Relaxed structures: GaGe2SbTe5

In GaGe2SbTe5, every Te atom was replaced by S or Se. Each began in the structure of GaGe2SbTe5, and the atoms and the lattice relaxed within its symmetry.

GaGe2SbS5 (P3m1), unstable to distortion according to a learned potential, relaxed in LDA (CP2K):
{"group": "P3m1", "cell": {"a": 3.702, "c": 14.716}, "sites": [["Ga", "1a", 0, 0, 0.6775], ["Ge", "1b", "1/3", "2/3", 0.0976], ["Ge", "1c", "2/3", "1/3", 0.8884], ["S", "1a", 0, 0, 0.9908], ["S", "1b", "1/3", "2/3", 0.4295], ["S", "1b", "1/3", "2/3", 0.7867], ["S", "1c", "2/3", "1/3", 0.1977], ["S", "1c", "2/3", "1/3", 0.6043], ["Sb", "1a", 0, 0, 0.3274]]}

GaGe2SbSe5 (P3m1), unstable to distortion according to a learned potential, relaxed in LDA (CP2K):
{"group": "P3m1", "cell": {"a": 3.87, "c": 15.326}, "sites": [["Ga", "1a", 0, 0, 0.6771], ["Ge", "1b", "1/3", "2/3", 0.0987], ["Ge", "1c", "2/3", "1/3", 0.889], ["Sb", "1a", 0, 0, 0.3275], ["Se", "1a", 0, 0, 0.9917], ["Se", "1b", "1/3", "2/3", 0.4316], ["Se", "1b", "1/3", "2/3", 0.7865], ["Se", "1c", "2/3", "1/3", 0.1989], ["Se", "1c", "2/3", "1/3", 0.599]]}
